Relaxed structures: SnSi4C5

Biaxial strain was applied to SnSi4C5 in the (0001) plane. Positive strain is tensile. Indices refer to the conventional cell of the ordered crystal (P3m1). The atoms and the rest of the lattice relaxed, so that the only stress is the imposed one.

SnSi4C5 (P3m1), -0.75% biaxial strain in the (0001) plane, relaxed in PBEsol (VASP):
{"group": "P3m1", "cell": {"a": 3.152, "c": 13.083}, "sites": [["C", "1a", 0, 0, 0.0417], ["C", "1a", 0, 0, 0.4711], ["C", "1b", "1/3", "2/3", 0.2324], ["C", "1b", "1/3", "2/3", 0.8504], ["C", "1c", "2/3", "1/3", 0.6588], ["Si", "1a", 0, 0, 0.1865], ["Si", "1a", 0, 0, 0.6118], ["Si", "1b", "1/3", "2/3", 0.9946], ["Si", "1c", "2/3", "1/3", 0.8031], ["Sn", "1b", "1/3", "2/3", 0.3997]]}

SnSi4C5 (P3m1), +0.75% biaxial strain in the (0001) plane, relaxed in PBEsol (VASP):
{"group": "P3m1", "cell": {"a": 3.199, "c": 13.033}, "sites": [["C", "1a", 0, 0, 0.0415], ["C", "1a", 0, 0, 0.4702], ["C", "1b", "1/3", "2/3", 0.2324], ["C", "1b", "1/3", "2/3", 0.85], ["C", "1c", "2/3", "1/3", 0.6583], ["Si", "1a", 0, 0, 0.187], ["Si", "1a", 0, 0, 0.6118], ["Si", "1b", "1/3", "2/3", 0.995], ["Si", "1c", "2/3", "1/3", 0.8033], ["Sn", "1b", "1/3", "2/3", 0.4006]]}

SnSi4C5 (P3m1), +1.5% biaxial strain in the (0001) plane, relaxed in PBEsol (VASP):
{"group": "P3m1", "cell": {"a": 3.223, "c": 13.009}, "sites": [["C", "1a", 0, 0, 0.0414], ["C", "1a", 0, 0, 0.4698], ["C", "1b", "1/3", "2/3", 0.2324], ["C", "1b", "1/3", "2/3", 0.8498], ["C", "1c", "2/3", "1/3", 0.658], ["Si", "1a", 0, 0, 0.1873], ["Si", "1a", 0, 0, 0.6118], ["Si", "1b", "1/3", "2/3", 0.9951], ["Si", "1c", "2/3", "1/3", 0.8033], ["Sn", "1b", "1/3", "2/3", 0.4011]]}

SnSi4C5 (P3m1), +1.5% biaxial strain in the (0001) plane, other dimensions held, relaxed in PBEsol (VASP):
{"group": "P3m1", "cell": {"a": 3.223, "c": 13.058}, "sites": [["C", "1a", 0, 0, 0.0414], ["C", "1a", 0, 0, 0.4699], ["C", "1b", "1/3", "2/3", 0.2324], ["C", "1b", "1/3", "2/3", 0.8499], ["C", "1c", "2/3", "1/3", 0.6581], ["Si", "1a", 0, 0, 0.1872], ["Si", "1a", 0, 0, 0.6117], ["Si", "1b", "1/3", "2/3", 0.995], ["Si", "1c", "2/3", "1/3", 0.8033], ["Sn", "1b", "1/3", "2/3", 0.401]]}
